Relaxed structures: WMoS3Se

One point defect at a time was put into a sheet of WMoS3Se: S vacancy (site 3 of 3); S-on-W antisite; Se vacancy. The perfect cell has 36 atoms. Its lattice was held, and the atoms relaxed.

A sheet of WMoS3Se, relaxed in HSE06:
36
Lattice="0 -11.0308 0 9.5672 5.5154 0 0 0 16.3191" pbc="T T F"
Se 1.595 -8.731 6.533
Se 1.595 -3.216 6.533
Se 4.784 -3.216 6.533
Se 7.973 -3.216 6.533
Se 4.784 2.299 6.533
Se 7.973 2.299 6.533
S 0 -5.969 6.698
S 3.189 -5.969 6.698
S 6.378 -5.969 6.698
S 0 -0.454 6.698
S 3.189 -0.454 6.698
S 6.378 -0.454 6.698
W 0 -7.788 8.236
W 3.189 -7.788 8.236
Mo 1.595 -5.069 8.234
Mo 4.784 -5.069 8.234
Mo 7.973 -5.069 8.234
W 0 -2.272 8.236
W 3.189 -2.272 8.236
W 6.378 -2.272 8.236
Mo 1.595 0.446 8.234
Mo 4.784 0.446 8.234
Mo 7.973 0.446 8.234
W 6.378 3.243 8.236
S 1.595 -8.728 9.758
S 0 -5.968 9.786
S 3.189 -5.968 9.786
S 6.378 -5.968 9.786
S 1.595 -3.212 9.758
S 4.784 -3.212 9.758
S 7.973 -3.212 9.758
S 0 -0.452 9.786
S 3.189 -0.452 9.786
S 6.378 -0.452 9.786
S 4.784 2.303 9.758
S 7.973 2.303 9.758

A neutral S vacancy (site 3 of 3) in a sheet of WMoS3Se, 36-atom cell, relaxed in HSE06:
35
Lattice="0 -11.0308 0 9.5672 5.5154 0 0 0 16.3191" pbc="T T F"
Se 1.595 -8.737 6.45
Se 7.981 -3.197 6.527
Se 4.775 2.318 6.527
Se 1.595 -3.214 6.554
Se 4.784 -3.215 6.563
Se 7.973 2.301 6.563
S 3.205 -5.987 6.69
S 6.379 -5.97 6.723
S 0.026 -0.453 6.694
S 3.163 -0.453 6.694
S 6.377 -0.454 6.723
S 9.551 -0.472 6.69
W 0.063 -7.819 8.183
W 3.126 -7.819 8.183
Mo 1.595 -5.1 8.225
Mo 8.001 -5.056 8.231
Mo 1.595 0.514 8.193
Mo 4.755 0.459 8.231
Mo 4.781 -5.078 8.255
W 0.009 -2.265 8.257
W 3.18 -2.265 8.257
W 6.386 -2.27 8.258
Mo 7.975 0.437 8.255
W 6.37 3.246 8.258
S 8.055 -3.207 9.742
S 4.701 2.308 9.742
S 0.043 -6.044 9.772
S 3.146 -6.044 9.772
S 6.396 -5.958 9.798
S 1.595 -3.235 9.768
S 4.782 -3.211 9.78
S 0.039 -0.387 9.777
S 3.15 -0.387 9.777
S 6.361 -0.442 9.798
S 7.975 2.305 9.78

A neutral S vacancy (site 3 of 3) in a sheet of WMoS3Se, 36-atom cell, relaxed in PBEsol:
35
Lattice="0 -10.9872 0 9.5291 5.4936 0 0 0 16.3191" pbc="T T F"
Se 1.588 -8.703 6.438
Se 1.588 -3.2 6.542
Se 7.947 -3.185 6.516
Se 4.758 2.309 6.516
Se 4.765 -3.202 6.551
Se 7.94 2.292 6.551
S 3.194 -5.962 6.68
S 6.353 -5.946 6.715
S 0.025 -0.453 6.684
S 3.152 -0.453 6.684
S 6.352 -0.453 6.715
S 9.512 -0.468 6.68
W 0.061 -7.788 8.185
W 3.115 -7.788 8.185
Mo 1.588 -5.079 8.225
Mo 7.97 -5.034 8.232
Mo 1.588 0.511 8.193
Mo 4.736 0.459 8.232
Mo 4.761 -5.055 8.257
W 0.006 -2.257 8.26
W 3.17 -2.257 8.26
W 6.36 -2.264 8.261
Mo 7.944 0.439 8.257
W 6.345 3.23 8.261
S 0.042 -6.019 9.782
S 3.135 -6.019 9.782
S 6.371 -5.933 9.808
S 1.588 -3.223 9.776
S 4.763 -3.198 9.791
S 8.023 -3.194 9.752
S 0.039 -0.387 9.787
S 3.137 -0.387 9.787
S 6.334 -0.44 9.808
S 4.683 2.3 9.752
S 7.943 2.296 9.791

A neutral S vacancy (site 3 of 3) in a sheet of WMoS3Se, 36-atom cell, relaxed in r2SCAN:
35
Lattice="0 -11.1322 0 9.6532 5.5661 0 0 0 16.3191" pbc="T T F"
Se 1.609 -8.815 6.449
Se 8.052 -3.225 6.524
Se 4.819 2.341 6.524
Se 1.609 -3.241 6.552
Se 4.826 -3.241 6.561
Se 8.044 2.325 6.561
S 3.233 -6.045 6.685
S 6.437 -6.028 6.719
S 0.024 -0.459 6.691
S 3.194 -0.459 6.691
S 6.434 -0.462 6.719
S 9.638 -0.478 6.685
W 0.063 -7.888 8.183
W 3.154 -7.888 8.183
Mo 1.609 -5.149 8.226
Mo 8.072 -5.104 8.232
Mo 1.609 0.518 8.196
Mo 4.799 0.462 8.232
Mo 4.824 -5.126 8.256
W 0.008 -2.284 8.258
W 3.209 -2.284 8.258
W 6.444 -2.289 8.258
Mo 8.047 0.44 8.256
W 6.427 3.277 8.258
S 8.128 -3.233 9.74
S 4.743 2.333 9.74
S 0.045 -6.104 9.778
S 3.173 -6.104 9.778
S 6.452 -6.016 9.804
S 1.609 -3.26 9.767
S 4.825 -3.236 9.779
S 6.419 -0.45 9.804
S 0.039 -0.394 9.783
S 3.179 -0.394 9.783
S 8.046 2.33 9.779

A neutral S-on-W antisite in a sheet of WMoS3Se, 36-atom cell, relaxed in HSE06:
36
Lattice="0 -11.0308 0 9.5672 5.5154 0 0 0 16.3191" pbc="T T F"
Se 7.829 -3.3 6.426
Se 4.724 -3.251 6.507
Se 1.554 -3.21 6.531
Se 4.758 2.276 6.532
Se 7.948 2.333 6.534
Se 1.56 -8.796 6.629
S 3.133 -5.991 6.711
S 6.305 -5.995 6.671
S 3.202 -0.484 6.704
S 6.376 -0.467 6.712
S 9.549 5.086 6.715
S 9.487 -0.436 6.807
Mo 4.74 -5.087 8.223
Mo 7.887 -5.081 8.195
W 3.161 -2.3 8.237
W 6.327 -2.321 8.197
Mo 4.785 0.427 8.245
W 6.338 3.244 8.236
W 9.542 3.267 8.245
W 3.216 -7.827 8.273
Mo 1.568 -5.007 8.273
Mo 1.63 0.392 8.27
Mo 7.919 0.516 8.271
S 0.644 -7.395 8.36
S 7.958 -3.216 9.572
S 4.748 -3.241 9.747
S 1.679 -8.842 9.821
S 3.173 -5.966 9.818
S 6.325 -5.973 9.777
S 1.569 -3.171 9.786
S 3.222 -0.504 9.807
S 6.37 -0.5 9.78
S 9.501 -0.319 9.841
S 4.798 2.278 9.784
S 7.937 2.366 9.781
S 9.518 5.1 9.776

A neutral S-on-W antisite in a sheet of WMoS3Se, 36-atom cell, relaxed in PBEsol:
36
Lattice="0 -10.9872 0 9.5291 5.4936 0 0 0 16.3191" pbc="T T F"
Se 7.795 -3.287 6.379
Se 1.545 -3.21 6.52
Se 4.71 -3.237 6.484
Se 4.725 2.27 6.521
Se 7.915 2.318 6.522
Se 1.516 -8.755 6.643
S 3.112 -5.972 6.707
S 6.283 -5.97 6.65
S 3.183 -0.48 6.693
S 6.345 -0.454 6.697
S 9.519 5.052 6.697
S 9.437 -0.461 6.818
Mo 4.724 -5.064 8.215
Mo 7.87 -5.063 8.177
W 3.15 -2.292 8.237
W 6.305 -2.304 8.182
Mo 4.76 0.427 8.245
W 6.312 3.232 8.235
W 9.502 3.246 8.247
W 3.202 -7.793 8.284
Mo 1.564 -4.989 8.283
Mo 1.618 0.379 8.277
Mo 7.879 0.518 8.278
S 0.633 -7.383 8.417
S 7.987 -3.167 9.51
S 4.742 -3.225 9.747
S 3.167 -5.939 9.831
S 6.31 -5.939 9.777
S 1.566 -3.156 9.798
S 3.209 -0.507 9.823
S 6.339 -0.502 9.79
S 4.782 2.27 9.796
S 7.901 2.362 9.795
S 9.473 5.073 9.787
S 1.681 -8.817 9.856
S 9.46 -0.297 9.879

A neutral S-on-W antisite in a sheet of WMoS3Se, 36-atom cell, relaxed in r2SCAN:
36
Lattice="0 -11.1322 0 9.6532 5.5661 0 0 0 16.3191" pbc="T T F"
Se 4.766 -3.278 6.511
Se 7.907 -3.32 6.458
Se 1.568 -3.228 6.526
Se 4.811 2.297 6.528
Se 8.019 2.363 6.531
Se 1.605 -8.883 6.592
S 6.363 -6.052 6.675
S 3.165 -6.048 6.705
S 3.234 -0.493 6.698
S 6.439 -0.485 6.714
S 9.628 5.136 6.712
S 9.577 -0.411 6.77
Mo 4.779 -5.138 8.228
Mo 7.954 -5.123 8.208
W 6.384 -2.353 8.215
W 3.187 -2.318 8.237
Mo 4.833 0.427 8.243
W 6.396 3.274 8.237
W 9.626 3.304 8.243
W 3.246 -7.903 8.265
S 0.66 -7.464 8.328
Mo 1.578 -5.051 8.266
Mo 1.644 0.395 8.263
Mo 7.995 0.521 8.267
S 7.983 -3.265 9.639
S 1.695 -8.921 9.817
S 3.193 -6.031 9.818
S 6.375 -6.038 9.789
S 4.777 -3.271 9.753
S 1.58 -3.196 9.781
S 3.249 -0.508 9.808
S 6.432 -0.505 9.787
S 9.588 -0.322 9.846
S 4.839 2.3 9.78
S 8.011 2.39 9.777
S 9.609 5.145 9.783

A neutral Se vacancy in a sheet of WMoS3Se, 36-atom cell, relaxed in HSE06:
35
Lattice="0 -11.0308 0 9.5672 5.5154 0 0 0 16.3191" pbc="T T F"
Se 1.595 -3.239 6.523
Se 4.79 -3.214 6.507
Se 8.091 -3.212 6.545
Se 4.665 2.304 6.545
Se 7.967 2.301 6.507
S 0.054 -6.048 6.714
S 3.135 -6.048 6.714
S 6.395 -5.96 6.684
S 0.048 -0.382 6.708
S 3.141 -0.382 6.708
S 6.361 -0.444 6.684
Mo 1.595 -5.097 8.248
Mo 4.778 -5.08 8.209
Mo 8.004 -5.056 8.237
W 0.007 -2.262 8.21
W 3.183 -2.262 8.21
W 6.397 -2.273 8.208
Mo 7.978 0.435 8.209
Mo 4.752 0.46 8.237
W 6.359 3.243 8.208
W 0.087 -7.826 8.299
W 3.102 -7.826 8.299
Mo 1.595 0.531 8.29
S 1.595 -3.205 9.734
S 4.788 -3.211 9.72
S 7.968 2.304 9.72
S 3.206 -5.986 9.798
S 6.378 -5.971 9.755
S 7.989 -3.194 9.765
S 0.024 -0.454 9.792
S 3.165 -0.454 9.792
S 6.379 -0.455 9.755
S 9.55 -0.47 9.798
S 4.767 2.321 9.765
S 1.595 -8.734 9.882

A neutral Se vacancy in a sheet of WMoS3Se, 36-atom cell, relaxed in PBEsol:
35
Lattice="0 -10.9872 0 9.5291 5.4936 0 0 0 16.3191" pbc="T T F"
Se 1.588 -3.227 6.512
Se 4.771 -3.201 6.494
Se 8.057 -3.198 6.533
Se 4.648 2.296 6.533
Se 7.935 2.292 6.494
S 0.051 -6.022 6.704
S 3.125 -6.022 6.704
S 6.371 -5.935 6.675
S 0.048 -0.384 6.699
S 3.128 -0.384 6.699
S 6.334 -0.441 6.675
Mo 1.588 -5.076 8.249
Mo 4.758 -5.056 8.208
Mo 7.973 -5.034 8.238
W 0.004 -2.255 8.211
W 3.173 -2.255 8.211
W 6.371 -2.267 8.208
Mo 7.947 0.437 8.208
Mo 4.733 0.46 8.238
W 6.335 3.226 8.208
W 0.084 -7.794 8.299
W 3.093 -7.794 8.299
Mo 1.588 0.525 8.291
S 1.588 -3.192 9.743
S 4.77 -3.199 9.731
S 7.936 2.295 9.731
S 3.195 -5.96 9.808
S 6.351 -5.947 9.764
S 7.956 -3.181 9.774
S 0.022 -0.455 9.802
S 3.154 -0.455 9.802
S 6.354 -0.453 9.764
S 9.51 -0.466 9.808
S 4.75 2.313 9.774
S 1.588 -8.7 9.89

A neutral Se vacancy in a sheet of WMoS3Se, 36-atom cell, relaxed in r2SCAN:
35
Lattice="0 -11.1322 0 9.6532 5.5661 0 0 0 16.3191" pbc="T T F"
Se 1.609 -3.264 6.521
Se 4.833 -3.241 6.504
Se 8.165 -3.237 6.544
Se 4.705 2.329 6.544
Se 8.038 2.325 6.504
S 0.056 -6.109 6.711
S 3.162 -6.109 6.711
S 6.451 -6.018 6.68
S 6.42 -0.452 6.68
S 0.048 -0.389 6.705
S 3.169 -0.389 6.705
Mo 1.609 -5.145 8.249
Mo 4.821 -5.128 8.208
Mo 8.076 -5.103 8.237
W 0.006 -2.281 8.209
W 3.211 -2.281 8.209
W 6.455 -2.292 8.208
Mo 8.05 0.438 8.208
Mo 4.795 0.463 8.237
W 6.416 3.274 8.208
W 0.088 -7.895 8.301
W 3.129 -7.895 8.301
Mo 1.609 0.536 8.289
S 1.609 -3.231 9.733
S 4.831 -3.237 9.719
S 8.04 2.329 9.719
S 3.234 -6.043 9.805
S 6.435 -6.029 9.76
S 8.06 -3.222 9.765
S 0.023 -0.461 9.797
S 3.195 -0.461 9.797
S 6.436 -0.463 9.76
S 9.637 -0.477 9.805
S 4.811 2.345 9.765
S 1.609 -8.811 9.884
